Crystal record: Cs2KIn2I5 (C2/m)

Cs2KIn2I5 was built from Tl3In2I5 (C2/m) by replacing Tl by Cs, then replacing 33.3% of the Cs by K in an ordered pattern.

Method
PBEsol: plane-wave DFT (our DFT code), gave the structure
G0W0@PBEsol: many-body GW (VASP), at the PBEsol geometry
PET-MAD-S 1.6: machine-learned potential, relaxed for itself

Computing times, on virtual CPUs of a shared AMD EPYC server
Method | k-points | One run
PBEsol (our DFT code) | 5×5×5 | 97 s on 1 CPU
r2SCAN (our DFT code) | 5×5×5 | 64 s on 2 CPUs
HSE06 (our DFT code) | 3×3×3 | 87 s on 2 CPUs
G0W0@PBEsol (VASP) | 2×2×2 | not given
evGW0@r2SCAN (VASP) | 2×2×2 | not given
PET-MAD-S 1.6 | n/a | under 1 s on 1 CPU
One run is the wall time to compute the 10-atom cell from scratch, at fixed geometry with those k-points, plus any analysis of its bands, orbitals and charges, which differs between methods.

The G0W0@PBEsol gap is rough, as its basis and k-mesh aren't fully converged. Spin-orbit coupling is left out of the properties listed below, though the crystal holds I. The formation energy's elemental references include the I2 molecule.

Structure
The crystal is monoclinic (C2/m). Its primitive cell in POSCAR format:
Cs2KIn2I5
1.0
-5.0555 0 0
2.5277 4.129 -7.496
2.5277 -8.0894 -7.4358
In I K Cs
2 5 1 2
Direct
0.5973 0.7868 0.4078
0.4027 0.2132 0.5922
0 0.5 0.5
0.8172 0.9448 0.6897
0.1828 0.0552 0.3103
0.5822 0.2807 0.8838
0.4178 0.7193 0.1162
0 0 0
0.792 0.3812 0.2028
0.208 0.6188 0.7972

Properties
Method | Band gap (eV) | Formation energy (eV/atom) | Volume per atom (Å³) | Bulk modulus (GPa)
PBEsol | 2.28 | −1.209 | 46.18 | n/a
G0W0@PBEsol | 3.45 | n/a | n/a | n/a
PET-MAD-S 1.6 | n/a | −1.355 | 48.47 | 10

In PBEsol the gap is indirect; the valence edge is mainly I p and In s; the conduction edge is mainly In p. The self-consistent evGW0@r2SCAN in the program VASP gives a band gap of 3.88 eV. The hybrid DD-r2SCANH in the program VASP has no result, as it needs a permittivity, and no sound one was reached.

Stability
At 0 K, PBEsol in the program VASP finds no imaginary vibration at the zone centre, though PET-MAD-S 1.6 finds a vibration that is very soft or unstable.